Relaxed structures: SnPb20S15Se6

A second Sn atom was put on Pb sites at different distances from the first, in Sn-doped Pb7S5Se2. All runs used one cell of 42 atoms, in which the atoms and the lattice relaxed.

SnPb20S15Se6 (Cm), relaxed in PBEsol:
{"group": "Cm", "cell": {"a": 7.283, "b": 12.626, "c": 24.179, "beta": 95.81}, "sites": [["Pb", "2a", 0.0213, 0.5, 0.5638], ["Pb", "2a", 0.0906, 0, 0.2727], ["Pb", "2a", 0.2348, 0, 0.7037], ["Pb", "2a", 0.3041, 0.5, 0.4128], ["Pb", "2a", 0.3766, 0, 0.1325], ["Pb", "2a", 0.4528, 0.5, 0.8548], ["Pb", "4b", 0.0213, 0.1667, 0.5638], ["Pb", "4b", 0.0908, 0.3334, 0.2727], ["Pb", "4b", 0.1646, 0.1667, 0.9935], ["Pb", "4b", 0.2345, 0.3334, 0.7037], ["Pb", "4b", 0.304, "1/6", 0.4127], ["Pb", "4b", 0.3779, 0.333, 0.1325], ["Pb", "4b", 0.4513, 0.1671, 0.8548], ["S", "2a", 0.0151, 0, 0.062], ["S", "2a", 0.2339, 0.5, 0.2021], ["S", "2a", 0.3139, 0, 0.9248], ["S", "2a", 0.3781, 0.5, 0.6337], ["S", "2a", 0.4474, 0, 0.3428], ["S", "4b", 0.0234, 0.3361, 0.062], ["S", "4b", 0.2342, 0.1666, 0.2027], ["S", "4b", 0.3057, 0.3361, 0.9247], ["S", "4b", 0.3778, 0.1667, 0.6337], ["S", "4b", 0.4475, 0.3333, 0.3428], ["Se", "2a", 0.0934, 0.5, 0.7795], ["Se", "2a", 0.1627, 0, 0.4883], ["Se", "4b", 0.093, 0.1666, 0.7789], ["Se", "4b", 0.1627, 0.3333, 0.4883], ["Sn", "2a", 0.1646, 0.5, 0.9936]]}

Sn2Pb19S15Se6 (P1), close pair, relaxed in PBEsol:
42
Lattice="0.0024 -7.2815 -0.0012 6.3041 -3.6428 0.002 2.1102 1.2167 24.0251" pbc="T T T"
S 6.265 -8.476 1.457
S 4.205 -4.898 1.476
S 2.142 -1.194 1.474
Pb 2.104 -6.067 3.171
Pb 6.314 -6.067 3.174
Pb 4.208 -2.435 3.173
S 4.207 -7.28 4.842
S 2.103 -3.642 4.859
S 6.306 -3.643 4.86
Pb 6.311 -8.495 6.549
Pb 4.209 -4.854 6.55
Pb 2.106 -1.213 6.551
S 2.105 -6.067 8.231
S 6.31 -6.067 8.233
S 4.204 -2.428 8.234
Pb 4.209 -7.28 9.923
Pb 2.108 -3.638 9.923
Pb 6.309 -3.639 9.924
Se 6.307 -8.495 11.739
Se 4.207 -4.853 11.738
Se 2.105 -1.211 11.737
Pb 2.107 -6.062 13.56
Pb 6.312 -6.069 13.563
Pb 4.204 -2.427 13.561
S 4.209 -7.28 15.235
S 2.104 -3.64 15.248
S 6.308 -3.639 15.237
Pb 6.303 -8.497 16.93
Pb 4.22 -4.858 16.931
Pb 2.105 -1.2 16.931
Se 2.108 -6.033 18.742
Se 4.178 -2.443 18.746
Se 6.338 -6.083 18.757
Pb 4.204 -7.283 20.536
Sn 2.117 -3.638 20.547
Pb 6.311 -3.634 20.537
S 6.352 -8.434 22.187
S 4.199 -4.846 22.179
S 2.078 -1.278 22.183
Pb 2.116 -6.074 23.847
Pb 4.225 -2.423 23.847
Sn 6.317 -6.072 23.857

Sn2Pb19S15Se6 (Cm), far pair, relaxed in PBEsol:
{"group": "Cm", "cell": {"a": 7.276, "b": 12.613, "c": 24.148, "beta": 95.81}, "sites": [["Pb", "2a", 0.0208, 0.5, 0.5632], ["Pb", "2a", 0.2347, 0, 0.7035], ["Pb", "2a", 0.3024, 0.5, 0.4117], ["Pb", "2a", 0.3777, 0, 0.1333], ["Pb", "2a", 0.4531, 0.5, 0.8549], ["Pb", "4b", 0.0211, 0.1666, 0.5633], ["Pb", "4b", 0.0908, 0.3334, 0.2726], ["Pb", "4b", 0.1648, 0.1665, 0.9941], ["Pb", "4b", 0.2344, 0.3334, 0.7034], ["Pb", "4b", 0.3042, 0.1671, 0.4118], ["Pb", "4b", 0.3778, 0.3323, 0.1334], ["Pb", "4b", 0.4514, 0.1671, 0.8549], ["S", "2a", 0.016, 0, 0.0631], ["S", "2a", 0.2398, 0.5, 0.2036], ["S", "2a", 0.3143, 0, 0.9251], ["S", "2a", 0.3778, 0.5, 0.6333], ["S", "2a", 0.4415, 0, 0.3416], ["S", "4b", 0.0234, 0.3359, 0.0627], ["S", "4b", 0.2322, 0.1642, 0.204], ["S", "4b", 0.3055, 0.3364, 0.9252], ["S", "4b", 0.3778, 0.1669, 0.6333], ["S", "4b", 0.4501, 0.3364, 0.3414], ["Se", "2a", 0.0931, 0.5, 0.7797], ["Se", "2a", 0.1625, 0, 0.487], ["Se", "4b", 0.093, 0.1667, 0.7789], ["Se", "4b", 0.1625, 0.3333, 0.4878], ["Sn", "2a", 0.0898, 0, 0.2728], ["Sn", "2a", 0.1655, 0.5, 0.9939]]}

Pb7S5Se2 (Cm), relaxed in PBEsol:
{"group": "Cm", "cell": {"a": 7.293, "b": 4.214, "c": 24.211, "beta": 95.8}, "sites": [["Pb", "2a", 0.0023, 0, 0.0064], ["Pb", "2a", 0.0759, 0.5, 0.7267], ["Pb", "2a", 0.1456, 0, 0.4363], ["Pb", "2a", 0.2154, 0.5, 0.1461], ["Pb", "2a", 0.2891, 0, 0.8666], ["Pb", "2a", 0.3627, 0.5, 0.587], ["Pb", "2a", 0.4325, 0, 0.2968], ["S", "2a", 0.1453, 0.5, 0.9367], ["S", "2a", 0.2189, 0, 0.6569], ["S", "2a", 0.2888, 0.5, 0.3668], ["S", "2a", 0.3585, 0, 0.0766], ["S", "2a", 0.432, 0.5, 0.7968], ["Se", "2a", 0.0038, 0.5, 0.5118], ["Se", "2a", 0.0737, 0, 0.2217]]}
